Relaxed structures: WN

Biaxial strain was applied to WN in the (10-10) plane. Positive strain is tensile. The atoms and the rest of the lattice relaxed, so that the only stress is the imposed one.

WN (P-6m2), relaxed in vdW-DF3-opt2 (Quantum ESPRESSO):
{"group": "P-6m2", "cell": {"a": 2.856, "c": 2.898}, "sites": [["N", "1b", 0, 0, 0.5], ["W", "1e", "2/3", "1/3", 0]]}

WN (P-6m2), -1% biaxial strain in the (10-10) plane, relaxed in r2SCAN (our DFT code):
{"group": "Amm2", "cell": {"a": 2.865, "b": 2.822, "c": 4.971}, "sites": [["N", "2b", 0.5, 0, 0.3329], ["W", "2a", 0, 0, 0.0004]]}

WN (P-6m2), -1% biaxial strain in the (10-10) plane, relaxed in PBEsol (our DFT code):
{"group": "Amm2", "cell": {"a": 2.847, "b": 2.814, "c": 4.956}, "sites": [["N", "2b", 0.5, 0, 0.6672], ["W", "2a", 0, 0, 0.9995]]}

WN (P-6m2), -1% biaxial strain in the (10-10) plane, relaxed in LDA (GPAW):
{"group": "Amm2", "cell": {"a": 2.821, "b": 2.795, "c": 4.924}, "sites": [["N", "2b", 0.5, 0, 0.6671], ["W", "2a", 0, 0, 0.9995]]}

WN (P-6m2), -1% biaxial strain in the (10-10) plane, relaxed in HSE06 (our DFT code):
{"group": "Amm2", "cell": {"a": 2.847, "b": 2.81, "c": 4.949}, "sites": [["N", "2b", 0.5, 0, 0.333], ["W", "2a", 0, 0, 0.0003]]}

WN (P-6m2), +1% biaxial strain in the (10-10) plane, relaxed in r2SCAN (our DFT code):
{"group": "Amm2", "cell": {"a": 2.923, "b": 2.879, "c": 4.904}, "sites": [["N", "2b", 0.5, 0, 0.6663], ["W", "2a", 0, 0, 0.0004]]}

WN (P-6m2), +1% biaxial strain in the (10-10) plane, relaxed in PBEsol (our DFT code):
{"group": "Amm2", "cell": {"a": 2.905, "b": 2.87, "c": 4.89}, "sites": [["N", "2b", 0.5, 0, 0.6663], ["W", "2a", 0, 0, 0.0004]]}

WN (P-6m2), +1% biaxial strain in the (10-10) plane, relaxed in LDA (GPAW):
{"group": "Amm2", "cell": {"a": 2.878, "b": 2.852, "c": 4.859}, "sites": [["N", "2b", 0.5, 0, 0.6663], ["W", "2a", 0, 0, 0.0004]]}

WN (P-6m2), +1% biaxial strain in the (10-10) plane, relaxed in HSE06 (our DFT code):
{"group": "Amm2", "cell": {"a": 2.904, "b": 2.867, "c": 4.885}, "sites": [["N", "2b", 0.5, 0, 0.6665], ["W", "2a", 0, 0, 0.0002]]}

WN (P-6m2), +2% biaxial strain in the (10-10) plane, relaxed in r2SCAN (our DFT code):
{"group": "Amm2", "cell": {"a": 2.952, "b": 2.907, "c": 4.873}, "sites": [["N", "2b", 0.5, 0, 0.3341], ["W", "2a", 0, 0, 0.9992]]}

WN (P-6m2), +2% biaxial strain in the (10-10) plane, relaxed in PBEsol (our DFT code):
{"group": "Amm2", "cell": {"a": 2.933, "b": 2.899, "c": 4.857}, "sites": [["N", "2b", 0.5, 0, 0.6658], ["W", "2a", 0, 0, 0.0008]]}

WN (P-6m2), +2% biaxial strain in the (10-10) plane, relaxed in LDA (GPAW):
{"group": "Amm2", "cell": {"a": 2.907, "b": 2.88, "c": 4.827}, "sites": [["N", "2b", 0.5, 0, 0.666], ["W", "2a", 0, 0, 0.0007]]}

WN (P-6m2), +2% biaxial strain in the (10-10) plane, relaxed in vdW-DF3-opt2 (Quantum ESPRESSO):
{"group": "Amm2", "cell": {"a": 2.956, "b": 2.914, "c": 4.882}, "sites": [["N", "2b", 0.5, 0, 0.6658], ["W", "2a", 0, 0, 0.0009]]}

WN (P-6m2), +2% biaxial strain in the (10-10) plane, relaxed in HSE06 (our DFT code):
{"group": "Amm2", "cell": {"a": 2.933, "b": 2.895, "c": 4.852}, "sites": [["N", "2b", 0.5, 0, 0.6662], ["W", "2a", 0, 0, 0.0005]]}

WN (P-6m2), +2% biaxial strain in the (10-10) plane, other dimensions held, relaxed in r2SCAN (our DFT code):
{"group": "Amm2", "cell": {"a": 2.952, "b": 2.907, "c": 4.937}, "sites": [["N", "2b", 0.5, 0, 0.3337], ["W", "2a", 0, 0, 0.9997]]}

WN (P-6m2), +2% biaxial strain in the (10-10) plane, other dimensions held, relaxed in PBEsol (our DFT code):
{"group": "Amm2", "cell": {"a": 2.933, "b": 2.899, "c": 4.922}, "sites": [["N", "2b", 0.5, 0, 0.6663], ["W", "2a", 0, 0, 0.0004]]}

WN (P-6m2), +2% biaxial strain in the (10-10) plane, other dimensions held, relaxed in LDA (GPAW):
{"group": "Amm2", "cell": {"a": 2.907, "b": 2.88, "c": 4.891}, "sites": [["N", "2b", 0.5, 0, 0.6664], ["W", "2a", 0, 0, 0.0003]]}

WN (P-6m2), +2% biaxial strain in the (10-10) plane, other dimensions held, relaxed in HSE06 (our DFT code):
{"group": "Amm2", "cell": {"a": 2.933, "b": 2.895, "c": 4.917}, "sites": [["N", "2b", 0.5, 0, 0.6665], ["W", "2a", 0, 0, 0.0001]]}
